Relaxed structures: HfVO4

Biaxial strain was applied to HfVO4 in the (001) plane. Positive strain is tensile. The atoms and the rest of the lattice relaxed, so that the only stress is the imposed one.

HfVO4 (I-4m2), -1% biaxial strain in the (001) plane, spin-polarized, relaxed in PBE (VASP):
{"group": "I-4m2", "cell": {"a": 3.836, "c": 10.205}, "sites": [["Hf", "2d", 0, 0.5, 0.75], ["O", "4e", 0, 0, 0.1923], ["O", "4f", 0, 0.5, 0.5357], ["V", "2a", 0, 0, 0]]}

HfVO4 (I-4m2), -2% biaxial strain in the (001) plane, spin-polarized, relaxed in PBE (VASP):
{"group": "I-4m2", "cell": {"a": 3.797, "c": 10.359}, "sites": [["Hf", "2d", 0, 0.5, 0.75], ["O", "4e", 0, 0, 0.1903], ["O", "4f", 0, 0.5, 0.5377], ["V", "2a", 0, 0, 0]]}

HfVO4 (I-4m2), -3% biaxial strain in the (001) plane, spin-polarized, relaxed in PBE (VASP):
{"group": "I-4m2", "cell": {"a": 3.758, "c": 10.526}, "sites": [["Hf", "2d", 0, 0.5, 0.75], ["O", "4e", 0, 0, 0.1883], ["O", "4f", 0, 0.5, 0.5399], ["V", "2a", 0, 0, 0]]}

HfVO4 (I-4m2), -3% biaxial strain in the (001) plane, other dimensions held, spin-polarized, relaxed in PBE (VASP):
{"group": "I-4m2", "cell": {"a": 3.758, "c": 10.063}, "sites": [["Hf", "2d", 0, 0.5, 0.75], ["O", "4e", 0, 0, 0.1923], ["O", "4f", 0, 0.5, 0.5332], ["V", "2a", 0, 0, 0]]}
